Relaxed structures: Ni2Cu2Al

Biaxial strain was applied to Ni2Cu2Al in the (001) plane. Positive strain is tensile. Indices refer to the conventional cell of the ordered crystal (I4/mmm). The atoms and the rest of the lattice relaxed, so that the only stress is the imposed one.

Ni2Cu2Al (I4/mmm), relaxed in r2SCAN:
{"group": "I4/mmm", "cell": {"a": 2.795, "c": 14.473}, "sites": [["Al", "2a", 0, 0, 0], ["Cu", "4e", 0, 0, 0.2006], ["Ni", "4e", 0, 0, 0.402]]}

Ni2Cu2Al (I4/mmm), relaxed in r2SCAN+rVV10:
{"group": "I4/mmm", "cell": {"a": 2.786, "c": 14.424}, "sites": [["Al", "2a", 0, 0, 0], ["Cu", "4e", 0, 0, 0.2007], ["Ni", "4e", 0, 0, 0.4017]]}

Ni2Cu2Al (I4/mmm), relaxed in HSE06 (doubtful: it relaxed to a cell whose proportions differ from the given one's by over 8%):
{"group": "I4/mmm", "cell": {"a": 2.718, "c": 15.64}, "sites": [["Al", "2a", 0, 0, 0], ["Cu", "4e", 0, 0, 0.198], ["Ni", "4e", 0, 0, 0.4057]]}

Ni2Cu2Al (I4/mmm), -2% biaxial strain in the (001) plane, relaxed in r2SCAN:
{"group": "I4/mmm", "cell": {"a": 2.74, "c": 15.044}, "sites": [["Al", "2a", 0, 0, 0], ["Cu", "4e", 0, 0, 0.1999], ["Ni", "4e", 0, 0, 0.4023]]}

Ni2Cu2Al (I4/mmm), -2% biaxial strain in the (001) plane, relaxed in PBEsol:
{"group": "I4/mmm", "cell": {"a": 2.744, "c": 14.909}, "sites": [["Al", "2a", 0, 0, 0], ["Cu", "4e", 0, 0, 0.2002], ["Ni", "4e", 0, 0, 0.4018]]}

Ni2Cu2Al (I4/mmm), -2% biaxial strain in the (001) plane, relaxed in r2SCAN+rVV10:
{"group": "I4/mmm", "cell": {"a": 2.731, "c": 14.986}, "sites": [["Al", "2a", 0, 0, 0], ["Cu", "4e", 0, 0, 0.2001], ["Ni", "4e", 0, 0, 0.402]]}

Ni2Cu2Al (I4/mmm), -2% biaxial strain in the (001) plane, relaxed in HSE06 (doubtful: it relaxed to a cell whose proportions differ from the given one's by over 8%):
{"group": "I4/mmm", "cell": {"a": 2.665, "c": 16.128}, "sites": [["Al", "2a", 0, 0, 0], ["Cu", "4e", 0, 0, 0.1977], ["Ni", "4e", 0, 0, 0.4057]]}

Ni2Cu2Al (I4/mmm), -1% biaxial strain in the (001) plane, relaxed in r2SCAN:
{"group": "I4/mmm", "cell": {"a": 2.768, "c": 14.727}, "sites": [["Al", "2a", 0, 0, 0], ["Cu", "4e", 0, 0, 0.2003], ["Ni", "4e", 0, 0, 0.4022]]}

Ni2Cu2Al (I4/mmm), -1% biaxial strain in the (001) plane, relaxed in PBEsol:
{"group": "I4/mmm", "cell": {"a": 2.772, "c": 14.596}, "sites": [["Al", "2a", 0, 0, 0], ["Cu", "4e", 0, 0, 0.2005], ["Ni", "4e", 0, 0, 0.4018]]}

Ni2Cu2Al (I4/mmm), -1% biaxial strain in the (001) plane, relaxed in r2SCAN+rVV10:
{"group": "I4/mmm", "cell": {"a": 2.759, "c": 14.674}, "sites": [["Al", "2a", 0, 0, 0], ["Cu", "4e", 0, 0, 0.2004], ["Ni", "4e", 0, 0, 0.4019]]}

Ni2Cu2Al (I4/mmm), -1% biaxial strain in the (001) plane, relaxed in HSE06 (doubtful: it relaxed to a cell whose proportions differ from the given one's by over 8%):
{"group": "I4/mmm", "cell": {"a": 2.692, "c": 15.879}, "sites": [["Al", "2a", 0, 0, 0], ["Cu", "4e", 0, 0, 0.1978], ["Ni", "4e", 0, 0, 0.4057]]}

Ni2Cu2Al (I4/mmm), +1% biaxial strain in the (001) plane, relaxed in r2SCAN:
{"group": "I4/mmm", "cell": {"a": 2.824, "c": 14.235}, "sites": [["Al", "2a", 0, 0, 0], ["Cu", "4e", 0, 0, 0.2009], ["Ni", "4e", 0, 0, 0.4016]]}

Ni2Cu2Al (I4/mmm), +1% biaxial strain in the (001) plane, relaxed in PBEsol:
{"group": "I4/mmm", "cell": {"a": 2.828, "c": 14.105}, "sites": [["Al", "2a", 0, 0, 0], ["Cu", "4e", 0, 0, 0.2011], ["Ni", "4e", 0, 0, 0.4012]]}

Ni2Cu2Al (I4/mmm), +1% biaxial strain in the (001) plane, relaxed in r2SCAN+rVV10:
{"group": "I4/mmm", "cell": {"a": 2.815, "c": 14.185}, "sites": [["Al", "2a", 0, 0, 0], ["Cu", "4e", 0, 0, 0.2011], ["Ni", "4e", 0, 0, 0.4013]]}

Ni2Cu2Al (I4/mmm), +1% biaxial strain in the (001) plane, relaxed in HSE06 (doubtful: it relaxed to a cell whose proportions differ from the given one's by over 8%):
{"group": "I4/mmm", "cell": {"a": 2.747, "c": 15.351}, "sites": [["Al", "2a", 0, 0, 0], ["Cu", "4e", 0, 0, 0.1983], ["Ni", "4e", 0, 0, 0.4056]]}

Ni2Cu2Al (I4/mmm), +2% biaxial strain in the (001) plane, relaxed in r2SCAN:
{"group": "I4/mmm", "cell": {"a": 2.852, "c": 14.01}, "sites": [["Al", "2a", 0, 0, 0], ["Cu", "4e", 0, 0, 0.2012], ["Ni", "4e", 0, 0, 0.4012]]}

Ni2Cu2Al (I4/mmm), +2% biaxial strain in the (001) plane, relaxed in PBEsol:
{"group": "I4/mmm", "cell": {"a": 2.856, "c": 13.876}, "sites": [["Al", "2a", 0, 0, 0], ["Cu", "4e", 0, 0, 0.2014], ["Ni", "4e", 0, 0, 0.4008]]}

Ni2Cu2Al (I4/mmm), +2% biaxial strain in the (001) plane, relaxed in r2SCAN+rVV10:
{"group": "I4/mmm", "cell": {"a": 2.843, "c": 13.961}, "sites": [["Al", "2a", 0, 0, 0], ["Cu", "4e", 0, 0, 0.2013], ["Ni", "4e", 0, 0, 0.4009]]}

Ni2Cu2Al (I4/mmm), +2% biaxial strain in the (001) plane, relaxed in HSE06 (doubtful: it relaxed to a cell whose proportions differ from the given one's by over 8%):
{"group": "I4/mmm", "cell": {"a": 2.774, "c": 15.036}, "sites": [["Al", "2a", 0, 0, 0], ["Cu", "4e", 0, 0, 0.1986], ["Ni", "4e", 0, 0, 0.4055]]}

Ni2Cu2Al (I4/mmm), +2% biaxial strain in the (001) plane, other dimensions held, relaxed in r2SCAN:
{"group": "I4/mmm", "cell": {"a": 2.852, "c": 14.468}, "sites": [["Al", "2a", 0, 0, 0], ["Cu", "4e", 0, 0, 0.2007], ["Ni", "4e", 0, 0, 0.402]]}

Ni2Cu2Al (I4/mmm), +2% biaxial strain in the (001) plane, other dimensions held, relaxed in PBEsol:
{"group": "I4/mmm", "cell": {"a": 2.856, "c": 14.341}, "sites": [["Al", "2a", 0, 0, 0], ["Cu", "4e", 0, 0, 0.2009], ["Ni", "4e", 0, 0, 0.4015]]}

Ni2Cu2Al (I4/mmm), +2% biaxial strain in the (001) plane, other dimensions held, relaxed in r2SCAN+rVV10:
{"group": "I4/mmm", "cell": {"a": 2.843, "c": 14.416}, "sites": [["Al", "2a", 0, 0, 0], ["Cu", "4e", 0, 0, 0.2009], ["Ni", "4e", 0, 0, 0.4016]]}

Ni2Cu2Al (I4/mmm), +2% biaxial strain in the (001) plane, other dimensions held, relaxed in HSE06 (doubtful: it relaxed to a cell whose proportions differ from the given one's by over 8%):
{"group": "I4/mmm", "cell": {"a": 2.774, "c": 15.629}, "sites": [["Al", "2a", 0, 0, 0], ["Cu", "4e", 0, 0, 0.1976], ["Ni", "4e", 0, 0, 0.4064]]}
